Computed properties of Cs2NbOF5 (I4mm)

Cs2NbOF5 was derived from Cs2VOF5 (I4mm) by replacing V by Nb.

How was it computed?
Our DFT code relaxed the cell in r2SCAN, with our DFT code's soft PAW datasets, plane waves to 500 eV, Gaussian smearing of 0.02 eV. That geometry also served for the hybrid HSE06 (VASP). A copy was also relaxed with PBEsol (our DFT code).

Computing times, on virtual CPUs of a shared AMD EPYC server
Method | k-points | One run
r2SCAN (our DFT code) | 5×5×5 | 37 s on 1 CPU
PBEsol (our DFT code) | 5×5×5 | 23 s on 1 CPU
r2SCAN+D3(BJ)-ATM (our DFT code) | 5×5×5 | 16 s on 1 CPU
HLE17 (VASP) | 5×5×5 | not given
HSE06 (VASP) | 3×3×3 | not given
DD-RSH-CAM+SOC (our DFT code) | 3×3×3 | 4.1 min on 2 CPUs
PBEsol+DMFT (w2dynamics) | 6×6×6 | not given
One run is the wall time to compute the 9-atom cell from scratch, at fixed geometry with those k-points, plus any analysis of its bands, orbitals and charges, which differs between methods. One run of DD-RSH-CAM+SOC (our DFT code) leaves out the run for its permittivity. DMFT's k-points and times are for primitive cells, which can have fewer atoms, and one run covers its bands and all the iterations of its loop.

Where are the atoms?
The crystal is tetragonal (I4mm). Its primitive cell in POSCAR format:
Cs2NbOF5
1.0
-3.1628 3.1628 4.8644
3.1628 -3.1628 4.8644
3.1628 3.1628 -4.8644
O F Nb Cs
1 5 1 2
Direct
0.0602 0.0602 0
0.4554 0.4554 0
0.4793 0.4793 0.4345
0.4793 0.0448 0
0.0448 0.0448 0.5655
0.0448 0.4793 0
0.2408 0.2408 0
0.4974 0.9974 0.5
0.9974 0.4974 0.5

What does the calculation predict?
Property | Method and value
Band gap (eV) | r2SCAN gives 5.03, HSE06 gives 6.38, PBEsol gives 4.54
Formation energy (eV/atom) | r2SCAN gives −3.258, PBEsol gives −3.032
Volume per atom (Å³) | r2SCAN gives 21.63, PBEsol gives 21.35
Mean static permittivity | r2SCAN gives 6.3, PBEsol gives 7.6
Bulk modulus (GPa) | PBEsol gives 14

In r2SCAN the gap is indirect; the valence edge is mainly O p and F p; the conduction edge is mainly Nb d and F p. The hybrid DD-RSH-CAM+SOC in our DFT code disagrees on the band gap, giving 9.83 eV. The machine-learned potential MACE-MPA-0 disagrees on the volume per atom, giving 23.55 Å³. Dynamical mean-field theory (PBEsol+DMFT in w2dynamics; U = 3.1 eV and J = 0.48 eV on Nb d; a static U of 12 eV on F p and 8 eV on O p) describes the paramagnet at 600 K. Such results depend on U and J, and a gap is typically 0.6 eV off. The paramagnet is an insulator, whose states are 13% Nb d just below the gap and 86% just above. It has a gap of about 4.8 eV and no large unscreened d moment.

What is known of its stability?
At 0 K, r2SCAN finds no imaginary vibration at the zone centre, though PBEsol finds a vibration that is very soft or unstable.